Relaxed structures: Co5Ge2Si3

Films of Co5Ge2Si3 with (100) faces were cut to different thicknesses. Each has the bulk's composition, and bare surfaces. Indices refer to the conventional cell of the ordered crystal (C2/m). On the cubic axes of the simpler crystal in which Si and Ge aren't told apart, (100) is of the type {211}. The in-plane lattice was held at the bulk's, and all atoms relaxed.

The (100) surface of Co5Ge2Si3 (C2/m), 6.0 Å film, relaxed in PBEsol:
10
Lattice="3.8584 0 0 0 4.8038 0 0 0 17.785" pbc="T T F"
Ge 0 2.927 6.427
Co 0 0.508 6.841
Si 1.929 1.365 7.66
Co 1.929 3.718 7.856
Co 0 2.199 8.892
Si 0 4.6 8.892
Co 1.929 0.679 9.929
Si 1.929 3.032 10.125
Co 0 3.889 10.944
Ge 0 1.471 11.358

The (100) surface of Co5Ge2Si3 (C2/m), 12.0 Å film, relaxed in PBEsol:
20
Lattice="3.8584 0 0 0 4.8038 0 0 0 23.7632" pbc="T T F"
Ge 0 3.845 6.333
Co 0 1.427 6.795
Si 1.929 2.298 7.57
Co 1.929 4.654 7.767
Si 0 0.714 8.849
Co 0 3.137 8.895
Co 1.929 1.563 9.913
Si 1.929 3.975 9.891
Co 0 4.737 11.016
Ge 0 2.314 11.245
Ge 1.929 4.282 12.519
Co 1.929 1.858 12.747
Co 0 0.229 13.85
Si 0 2.621 13.872
Si 1.929 1.078 14.914
Co 1.929 3.459 14.868
Co 0 1.942 15.997
Si 0 4.298 16.193
Co 1.929 0.365 16.969
Ge 1.929 2.75 17.431

The (100) surface of Co5Ge2Si3 (C2/m), 17.9 Å film, spin-polarized, relaxed in PBEsol:
30
Lattice="3.8584 0 0 0 4.8038 0 0 0 29.7414" pbc="T T F"
Ge 0 2.909 6.418
Co 0 0.489 6.858
Si 1.929 1.364 7.628
Co 1.929 3.714 7.884
Si 0 4.577 8.916
Co 0 2.203 8.95
Co 1.929 0.626 9.973
Si 1.929 3.044 10.059
Co 0 3.874 11.116
Ge 0 1.548 11.302
Ge 1.929 0.2 12.479
Co 1.929 2.67 12.636
Si 0 3.543 13.687
Co 0 1.179 13.825
Si 1.929 1.995 14.871
Co 1.929 4.397 14.871
Co 0 2.811 15.916
Si 0 0.448 16.054
Co 1.929 1.32 17.105
Ge 1.929 3.791 17.262
Ge 0 2.442 18.44
Co 0 0.117 18.625
Si 1.929 0.946 19.682
Co 1.929 3.364 19.768
Co 0 1.788 20.791
Si 0 4.217 20.825
Co 1.929 0.276 21.857
Si 1.929 2.627 22.113
Co 0 3.502 22.883
Ge 0 1.082 23.324
